Monoclinic TaNbMo3 from first principles

The starting structure is that of Mo (Im-3m), with 1/5 of the Mo replaced by Nb and 1/5 of the Mo replaced by Ta in one ordered arrangement.

How was it computed?
The geometry is from PBEsol (VASP, 450 eV cutoff) under symmetry constraints. Values from the machine-learned potential PET-MAD-S 1.6 follow a separate relaxation.

Computing times, on virtual CPUs of a shared server
Method | k-points | One run
PBEsol (VASP) | 12×12×12 | 1.9 min on 12 CPUs
PET-MAD-S 1.6 | n/a | under 1 s on 1 CPU
One run is the wall time to compute the 5-atom cell from scratch, at fixed geometry with those k-points, plus any analysis of its bands, orbitals and charges, which differs between methods.

The density of states is a broadened average over interpolated bands, and can be 20% or more from the value at the Fermi level itself.

Where are the atoms?
data_TaNbMo3
_symmetry_space_group_name_H-M 'Cm'
_symmetry_Int_Tables_number 8
_cell_length_a 10.062
_cell_length_b 3.176
_cell_length_c 7.097
_cell_angle_alpha 90
_cell_angle_beta 134.66
_cell_angle_gamma 90
loop_
_atom_site_label
_atom_site_fract_x
_atom_site_fract_y
_atom_site_fract_z
Nb1 0.4046 0 0.2063
Mo1 0.9992 0 0.9997
Mo2 0.2051 0 0.6031
Mo3 0.7952 0 0.3959
Ta1 0.5959 0 0.7951

What does the calculation predict?
Formation energy (eV/atom): PBEsol gives −0.126, PET-MAD-S 1.6 gives −0.103
Volume per atom (Å³): PBEsol gives 16.13, PET-MAD-S 1.6 gives 16.60
Bulk modulus (GPa): PET-MAD-S 1.6 gives 169
Density of states at E_F (states/eV per atom): PBEsol gives 0.53

It has no band gap in PBEsol.

What is known of its stability?
At 0 K, PET-MAD-S 1.6 finds no imaginary vibration in a supercell of 80 atoms.